Computed properties of Cs2BaPbBr6 (P4/mmm)

Cs2BaPbBr6 was built from Cs2BaPbI6 (P4/mmm; itself made from CsPbI3 by substitution) by replacing I by Br.

Quantum ESPRESSO relaxed the cell in PBE, with PseudoDojo 0.4.1 norm-conserving PBE pseudopotentials, cutoffs of 60 Ry for the orbitals and 240 Ry for the density, and Gaussian smearing of 0.02 eV. That geometry also served for the hybrid HSE06@PBE (GPAW). A copy was also relaxed with the machine-learned potential MACE-MPA-0+D3(BJ).

Computing times, on virtual CPUs of a shared server
Method | k-points | One run
PBE (Quantum ESPRESSO) | 4×4×2 | 3.5 min on 2 CPUs
HSE06@PBE (GPAW) | 2×2×1 | not given
MACE-MPA-0+D3(BJ) | n/a | under 1 s on 1 CPU
One run is the wall time to compute the 10-atom cell from scratch, at fixed geometry with those k-points, plus any analysis of its bands, orbitals and charges, which differs between methods.

A machine-learned potential finds that this structure, once disturbed, distorts and gains at least 40 meV per atom. The HSE06@PBE k-mesh misses a band edge, which was reached by a step of 0.13 eV along the PBE bands. Spin-orbit coupling is left out of the properties listed below, though the crystal holds Pb. The formation energy's elemental references include the Br2 molecule.

{"space_group": "P4/mmm (No. 123)", "abc_angstrom": [6.185, 6.185, 12.347], "angles": [90, 90, 90], "sites": [["Br", "2f", 0, 0.5, 0], ["Br", "2g", 0, 0, 0.259], ["Br", "2e", 0, 0.5, 0.5], ["Cs", "2h", 0.5, 0.5, 0.267], ["Ba", "1a", 0, 0, 0], ["Pb", "1b", 0, 0, 0.5]]}

Property | Method and value
Band gap (eV) | PBE gives 2.41, HSE06@PBE gives 3.09
Formation energy (eV/atom) | PBE gives −1.741, MACE-MPA-0+D3(BJ) gives −1.894
Volume per atom (Å³) | PBE gives 47.23, MACE-MPA-0+D3(BJ) gives 45.54

In PBE the gap is direct; the valence edge is mainly Br p and Pb s; the conduction edge is mainly Pb p.

At 0 K, MACE-MPA-0+D3(BJ) finds it unstable, with imaginary vibration at the zone centre (down to 34i cm⁻¹).